Tetragonal Ti3NbMoGe3 from first principles

This crystal was built from Ti3NbMoAl3 (P4mm; itself made from TaNbAl6 by substitution) by replacing Al by Ge.

How was it computed?
Structure relaxed by r2SCAN in our DFT code. Relaxed separately: the hybrid HSE06 (our DFT code) and PBEsol (our DFT code).

Computing times, on virtual CPUs of a shared AMD EPYC server
Method | k-points | One run
r2SCAN (our DFT code) | 10×10×5 | 1.7 min on 2 CPUs
r2SCAN (VASP) | 10×10×5 | not given
PBEsol (our DFT code) | 10×10×5 | 2 min on 1 CPU
rMS-RPBEl (VASP) | 10×10×5 | not given
r2SCAN (our DFT code, second run) | 10×10×5 | 1.9 min on 1 CPU
HSE12s (our DFT code) | 8×8×4 | 2.3 min on 12 CPUs
HSE06 (our DFT code) | 8×8×4 | 2.1 min on 8 CPUs
One run is the wall time to compute the 8-atom cell from scratch, at fixed geometry with those k-points, plus any analysis of its bands, orbitals and charges, which differs between methods.

A machine-learned potential finds that this structure, once disturbed, distorts and gains at least 11 meV per atom. r2SCAN tends to overstate a metal's moments. HSE06 tends to make a metal's bands too wide and its moments too large, so a GGA is often nearer to measurement. The density of states is a broadened average over interpolated bands, and can be 20% or more from the value at the Fermi level itself. The spins were started parallel, and another order may lie lower.

What does the calculation predict?
Formation energy (eV/atom): r2SCAN gives −0.270, HSE06 gives −0.320, PBEsol gives −0.290
Spin moment per atom (μB): r2SCAN gives 0.21, HSE06 gives 0.23, PBEsol gives 0.09
Volume per atom (Å³): r2SCAN gives 16.31, HSE06 gives 16.14, PBEsol gives 15.87
Density of states at E_F (states/eV per atom): r2SCAN gives 0.46, HSE06 gives 0.33, PBEsol gives 0.84

It has no band gap in r2SCAN. It has none in HSE12s or HSE06 either.

What is known of its stability?
At 0 K, the machine-learned potential SevenNet-l3i5 finds it unstable, with imaginary vibration in a supercell of 32 atoms (down to 37i cm⁻¹).

Where are the atoms?
{"space_group": "P4mm (No. 99)", "abc_angstrom": [3.79, 3.79, 9.081], "angles": [90, 90, 90], "sites": [["Ge", "1b", 0.5, 0.5, 0.9537], ["Ge", "2c", 0, 0.5, 0.2655], ["Ti", "1a", 0, 0, 0.4965], ["Ti", "2c", 0, 0.5, 0.7453], ["Nb", "1a", 0, 0, 0.0427], ["Mo", "1b", 0.5, 0.5, 0.4853]]}